Relaxed structures: CuFeBr2I2

Biaxial strain was applied to CuFeBr2I2 in the (010) plane. Positive strain is tensile. Indices refer to the conventional cell of the ordered crystal (P1). On the tetragonal axes of the simpler crystal in which Br and I aren't told apart, (010) is of the type {101}. The atoms and the rest of the lattice relaxed, so that the only stress is the imposed one.

CuFeBr2I2 (P1), -2% biaxial strain in the (010) plane, spin-polarized, relaxed in HSE06:
12
Lattice="-6.1836 0.0128 -0.0241 0.0752 -2.7897 5.7518 -0.2409 9.5102 5.3467" pbc="T T T"
Cu -6.183 0.009 0.043
I -1.408 0.466 2.21
Br -4.724 2.795 3.738
Fe -3.188 7.105 4.038
Fe -6.122 0.962 4.228
Br -1.865 5.253 4.658
Br -4.798 -0.891 4.849
Cu -3.174 3.363 5.605
I -4.748 7.623 5.997
I -1.498 1.466 6.212
I -4.583 3.832 7.748
Br -1.715 6.149 9.299

CuFeBr2I2 (P1), -2% biaxial strain in the (010) plane, spin-polarized, relaxed in PBEsol:
12
Lattice="-5.7064 -0.0005 -0.0124 0.0544 -2.5826 5.3384 -0.2121 9.4738 5.2889" pbc="T T T"
Cu -0.015 0.008 0.034
I -1.447 0.506 2.073
Br -4.341 2.901 3.468
Fe -5.653 1.041 4.023
Fe -2.933 7.07 4.004
Br -4.286 -0.777 4.586
Br -1.566 5.252 4.568
Cu -2.947 3.453 5.341
I -1.401 1.559 6.028
I -4.388 7.587 5.997
I -4.379 3.952 7.381
Br -1.567 6.347 8.788

CuFeBr2I2 (P1), -2% biaxial strain in the (010) plane, spin-polarized, relaxed in r2SCAN:
12
Lattice="-5.8828 0.0018 -0.0199 0.0639 -2.6692 5.4937 -0.2157 9.6087 5.3539" pbc="T T T"
Cu -0.012 0.006 0.039
I -1.436 0.5 2.125
Br -4.468 2.901 3.569
Fe -3.018 7.174 4.048
Fe -5.819 1.036 4.108
Br -4.466 -0.812 4.71
Br -1.665 5.326 4.65
Cu -3.029 3.476 5.453
I -4.529 7.702 6.037
I -1.448 1.562 6.117
I -4.454 3.971 7.539
Br -1.603 6.369 9.003

CuFeBr2I2 (P1), -2% biaxial strain in the (010) plane, spin-polarized, relaxed in r2SCAN+rVV10:
12
Lattice="-5.6641 -0.0166 -0.0074 0.0424 -2.5897 5.2978 -0.1899 9.6281 5.313" pbc="T T T"
Cu -0.021 0.012 0.021
I -1.47 0.513 2.072
Br -4.308 2.95 3.414
Fe -5.596 1.064 4.016
Fe -2.881 7.181 4.027
Br -4.222 -0.77 4.595
Br -1.506 5.347 4.607
Cu -2.927 3.523 5.323
I -1.402 1.595 6.034
I -4.351 7.695 6.038
I -4.376 4.024 7.374
Br -1.55 6.478 8.723

CuFeBr2I2 (P1), -1% biaxial strain in the (010) plane, spin-polarized, relaxed in HSE06:
12
Lattice="-6.2467 0.0129 -0.0153 0.067 -2.8087 5.7127 -0.2524 9.6165 5.3195" pbc="T T T"
Cu -6.243 0.001 0.043
I -1.414 0.476 2.192
Br -4.772 2.8 3.715
Fe -3.226 7.188 4.026
Fe -6.19 0.982 4.215
Br -1.923 5.322 4.652
Br -4.886 -0.884 4.841
Cu -3.212 3.398 5.567
I -4.798 7.736 5.971
I -1.515 1.517 6.175
I -4.63 3.886 7.701
Br -1.741 6.197 9.239

CuFeBr2I2 (P1), -1% biaxial strain in the (010) plane, spin-polarized, relaxed in PBEsol:
12
Lattice="-5.7647 -0.0004 -0.0062 0.0489 -2.5974 5.2886 -0.2205 9.5822 5.265" pbc="T T T"
Cu -0.011 0.002 0.026
I -1.454 0.516 2.054
Br -4.383 2.914 3.441
Fe -5.713 1.065 4.001
Fe -2.966 7.155 3.993
Br -4.363 -0.768 4.565
Br -1.615 5.322 4.556
Cu -2.979 3.494 5.299
I -1.418 1.608 5.986
I -4.435 7.697 5.971
I -4.423 4.008 7.328
Br -1.587 6.406 8.721

CuFeBr2I2 (P1), -1% biaxial strain in the (010) plane, spin-polarized, relaxed in r2SCAN:
12
Lattice="-5.9428 0.0019 -0.0125 0.0571 -2.6826 5.4408 -0.2255 9.7206 5.3298" pbc="T T T"
Cu -0.007 0 0.029
I -1.444 0.509 2.104
Br -4.515 2.915 3.541
Fe -3.052 7.262 4.038
Fe -5.882 1.061 4.087
Br -1.714 5.4 4.641
Br -4.545 -0.8 4.69
Cu -3.063 3.52 5.408
I -4.579 7.816 6.011
I -1.467 1.613 6.073
I -4.5 4.029 7.483
Br -1.627 6.433 8.933

CuFeBr2I2 (P1), -1% biaxial strain in the (010) plane, spin-polarized, relaxed in r2SCAN+rVV10:
12
Lattice="-5.7219 -0.0166 -0.003 0.0386 -2.5994 5.2355 -0.1962 9.7435 5.29" pbc="T T T"
Cu -0.014 0.008 0.011
I -1.479 0.523 2.05
Br -4.353 2.971 3.383
Fe -5.654 1.091 3.986
Fe -2.911 7.271 4.015
Br -4.29 -0.754 4.564
Br -1.547 5.426 4.593
Cu -2.953 3.572 5.272
I -1.42 1.645 5.984
I -4.399 7.808 6.01
I -4.419 4.086 7.311
Br -1.571 6.552 8.647

CuFeBr2I2 (P1), +1% biaxial strain in the (010) plane, spin-polarized, relaxed in HSE06:
12
Lattice="-6.373 0.0132 0.0005 0.0532 -2.8567 5.6501 -0.2736 9.8233 5.2603" pbc="T T T"
I -1.425 0.498 2.159
Br -4.86 2.795 3.677
Fe -3.302 7.348 3.999
Fe -6.325 1.015 4.194
Br -2.045 5.451 4.634
Br -5.068 -0.883 4.829
Cu -6.64 9.809 5.304
Cu -3.29 3.462 5.499
I -4.891 7.965 5.914
I -1.541 1.618 6.109
I -4.722 3.988 7.614
Br -1.783 6.271 9.132

CuFeBr2I2 (P1), +1% biaxial strain in the (010) plane, spin-polarized, relaxed in PBEsol:
12
Lattice="-5.8813 0.0001 0.0061 0.0387 -2.6349 5.2035 -0.2371 9.7948 5.2171" pbc="T T T"
I -1.469 0.538 2.019
Br -4.461 2.925 3.396
Fe -5.835 1.107 3.966
Fe -3.032 7.321 3.969
Br -4.523 -0.759 4.53
Br -1.721 5.456 4.533
Cu -3.043 3.571 5.225
Cu -0.24 9.785 5.229
I -1.446 1.706 5.91
I -4.524 7.921 5.92
I -4.508 4.117 7.232
Br -1.62 6.505 8.603

CuFeBr2I2 (P1), +1% biaxial strain in the (010) plane, spin-polarized, relaxed in r2SCAN:
12
Lattice="-6.063 0.0023 0.0028 0.044 -2.7156 5.3474 -0.2452 9.9419 5.2838" pbc="T T T"
I -1.459 0.531 2.066
Br -4.602 2.934 3.495
Fe -3.123 7.434 4.019
Fe -6.01 1.106 4.052
Br -1.82 5.544 4.623
Br -4.707 -0.783 4.656
Cu -3.13 3.603 5.329
Cu -6.306 9.933 5.299
I -1.5 1.716 5.993
I -4.676 8.046 5.963
I -4.591 4.145 7.383
Br -1.671 6.546 8.809

CuFeBr2I2 (P1), +1% biaxial strain in the (010) plane, spin-polarized, relaxed in r2SCAN+rVV10 (doubtful: it relaxed to a cell whose proportions differ from the given one's by over 8%):
12
Lattice="-5.8376 -0.0162 0.0074 0.0297 -2.6187 5.118 -0.2105 9.9783 5.2584" pbc="T T T"
I -1.496 0.545 2.008
Br -4.439 3.01 3.332
Fe -5.774 1.146 3.936
Fe -2.975 7.453 4.002
Br -4.433 -0.724 4.505
Br -1.635 5.583 4.572
Cu -3.01 3.671 5.187
I -1.454 1.751 5.894
I -4.493 8.042 5.968
I -4.505 4.217 7.2
Br -1.61 6.698 8.517
Cu -0.181 7.359 10.371

CuFeBr2I2 (P1), +2% biaxial strain in the (010) plane, spin-polarized, relaxed in HSE06:
12
Lattice="-6.4361 0.0131 0.0079 0.0471 -2.8866 5.6282 -0.283 9.9191 5.2253" pbc="T T T"
I -1.43 0.509 2.144
Br -4.9 2.782 3.66
Fe -3.34 7.421 3.981
Fe -6.393 1.025 4.186
Br -2.109 5.507 4.621
Br -5.162 -0.889 4.826
Cu -6.711 9.897 5.27
Cu -3.328 3.487 5.468
I -4.934 8.076 5.882
I -1.55 1.667 6.079
I -4.766 4.032 7.575
Br -1.8 6.292 9.083

CuFeBr2I2 (P1), +2% biaxial strain in the (010) plane, spin-polarized, relaxed in PBEsol:
12
Lattice="-5.9395 0.0001 0.0128 0.0333 -2.6598 5.1705 -0.2452 9.893 5.1876" pbc="T T T"
I -1.477 0.55 2.002
Br -4.496 2.919 3.376
Fe -5.897 1.121 3.952
Fe -3.066 7.397 3.954
Br -4.608 -0.762 4.516
Br -1.778 5.514 4.518
Cu -3.077 3.601 5.193
Cu -0.247 9.878 5.195
I -1.455 1.754 5.877
I -4.564 8.03 5.892
I -4.552 4.167 7.188
Br -1.632 6.536 8.549

CuFeBr2I2 (P1), +2% biaxial strain in the (010) plane, spin-polarized, relaxed in r2SCAN:
12
Lattice="-6.123 0.0023 0.0105 0.0376 -2.7361 5.3098 -0.2544 10.0466 5.26" pbc="T T T"
I -1.466 0.543 2.048
Br -4.643 2.936 3.477
Fe -6.074 1.124 4.039
Fe -3.158 7.515 4.009
Br -4.791 -0.781 4.642
Br -1.876 5.609 4.612
Cu -3.165 3.64 5.296
Cu -6.373 10.032 5.277
I -4.72 8.157 5.939
I -1.513 1.765 5.958
I -4.636 4.199 7.339
Br -1.69 6.59 8.757

CuFeBr2I2 (P1), +2% biaxial strain in the (010) plane, spin-polarized, relaxed in r2SCAN+rVV10 (doubtful: it relaxed to a cell whose proportions differ from the given one's by over 8%):
12
Lattice="-5.8954 -0.0163 0.0125 0.0254 -2.6295 5.063 -0.2172 10.0924 5.2451" pbc="T T T"
I -1.506 0.558 1.988
Br -4.478 3.024 3.31
Fe -5.834 1.172 3.913
Fe -3.008 7.541 3.998
Br -4.507 -0.711 4.476
Br -1.681 5.658 4.561
Cu -3.039 3.719 5.149
I -1.467 1.806 5.853
I -4.536 8.158 5.95
I -4.549 4.281 7.148
Br -1.627 6.764 8.458
Cu -6.083 7.442 10.309

CuFeBr2I2 (P1), +2% biaxial strain in the (010) plane, other dimensions held, spin-polarized, relaxed in HSE06:
12
Lattice="-6.4361 0.0136 -0.0071 0.0606 -2.8845 5.6804 -0.2694 9.9211 5.2856" pbc="T T T"
I -1.408 0.516 2.168
Br -4.89 2.789 3.71
Fe -3.331 7.422 4.015
Fe -6.384 1.026 4.209
Br -2.103 5.506 4.654
Br -5.156 -0.89 4.848
Cu -6.699 9.9 5.322
Cu -3.316 3.491 5.523
I -4.927 8.07 5.917
I -1.544 1.661 6.118
I -4.731 4.041 7.648
Br -1.777 6.301 9.197

CuFeBr2I2 (P1), +2% biaxial strain in the (010) plane, other dimensions held, spin-polarized, relaxed in PBEsol:
12
Lattice="-5.9395 0.0001 0 0.0445 -2.6665 5.2413 -0.234 9.8862 5.2415" pbc="T T T"
I -1.455 0.553 2.028
Br -4.488 2.918 3.435
Fe -5.891 1.113 3.985
Fe -3.061 7.389 3.985
Br -4.607 -0.772 4.553
Br -1.776 5.505 4.553
Cu -3.069 3.596 5.255
Cu -0.238 9.872 5.255
I -1.447 1.742 5.927
I -4.556 8.018 5.927
I -4.519 4.163 7.27
Br -1.613 6.528 8.676

CuFeBr2I2 (P1), +2% biaxial strain in the (010) plane, other dimensions held, spin-polarized, relaxed in r2SCAN:
12
Lattice="-6.123 0.0024 -0.0043 0.0508 -2.7507 5.3898 -0.2413 10.0322 5.3053" pbc="T T T"
I -1.444 0.545 2.077
Br -4.631 2.926 3.534
Fe -3.15 7.501 4.031
Fe -6.065 1.11 4.072
Br -1.876 5.591 4.64
Br -4.791 -0.799 4.68
Cu -6.363 10.018 5.316
Cu -3.156 3.626 5.36
I -1.501 1.748 6.01
I -4.709 8.141 5.966
I -4.601 4.187 7.423
Br -1.665 6.566 8.884

CuFeBr2I2 (P1), +2% biaxial strain in the (010) plane, other dimensions held, spin-polarized, relaxed in r2SCAN+rVV10:
12
Lattice="-5.8954 -0.0165 0.0022 0.0348 -2.6618 5.1739 -0.2078 10.0596 5.2742" pbc="T T T"
I -1.483 0.552 2.021
Br -4.474 3.003 3.377
Fe -5.829 1.144 3.963
Fe -3.002 7.512 4.012
Br -4.511 -0.745 4.539
Br -1.685 5.624 4.588
Cu -3.031 3.688 5.222
I -1.459 1.768 5.92
I -4.528 8.121 5.971
I -4.517 4.243 7.247
Br -1.613 6.71 8.6
Cu -6.065 7.379 10.447
